Trigonal Li7AgAuN3 from first principles

This crystal was modelled from Li7Cu2N3 (R-3m) by replacing Cu by Ag, then replacing 50% of the Ag by Au in an ordered pattern.

How was it computed?
The geometry is from PBE (VASP, 520 eV cutoff) under symmetry constraints. Single-point runs followed with G0W0@PBE (VASP). Values from the machine-learned potential PET-MAD-S 1.6 follow a separate relaxation.

Computing times, on virtual CPUs of a shared server
Method | k-points | One run
PBE (VASP) | 5×5×5 | not given
r2SCAN (GPAW) | 5×5×5 | 6.1 min on 2 CPUs
HSE06 (VASP) | 3×3×3 | not given
G0W0@PBE (VASP) | 2×2×2 | not given
PET-MAD-S 1.6 | n/a | under 1 s on 1 CPU
One run is the wall time to compute the 12-atom cell from scratch, at fixed geometry with those k-points, plus any analysis of its bands, orbitals and charges, which differs between methods.

A machine-learned potential finds that this structure, once disturbed, distorts and gains at least 9 meV per atom. The G0W0@PBE gap is rough, as its k-mesh is coarse.

Where are the atoms?
The crystal is trigonal (R3m). Its primitive cell in POSCAR format:
Li7AgAuN3
1.0
1.8342 4.0473 -3.177
-3.6685 4.0473 0
1.8342 4.0473 3.177
Li N Au Ag
7 3 1 1
Direct
0.4996 0.834 0.1661
0.1661 0.4996 0.834
0.834 0.1661 0.4996
0.4996 0.1661 0.834
0.1661 0.834 0.4996
0.834 0.4996 0.1661
0.9995 0.9995 0.9995
0.157 0.157 0.157
0.8428 0.8428 0.8428
0.5006 0.5006 0.5006
0.6718 0.6718 0.6718
0.3288 0.3288 0.3288

What does the calculation predict?
Band gap (eV): PBE gives 0.40, G0W0@PBE gives 0.68
Formation energy (eV/atom): PBE gives −0.300, PET-MAD-S 1.6 gives −0.354
Volume per atom (Å³): PBE gives 11.79, PET-MAD-S 1.6 gives 11.57
Bulk modulus (GPa): PBE gives 65

In PBE the gap is indirect; the valence edge is mainly N p; the conduction edge is mainly Ag p and Li p. The hybrid HSE06 in the program VASP disagrees on the band gap, giving 1.30 eV.

What is known of its stability?
At 0 K, PBE finds it unstable, with imaginary vibration at the zone centre (down to 159i cm⁻¹).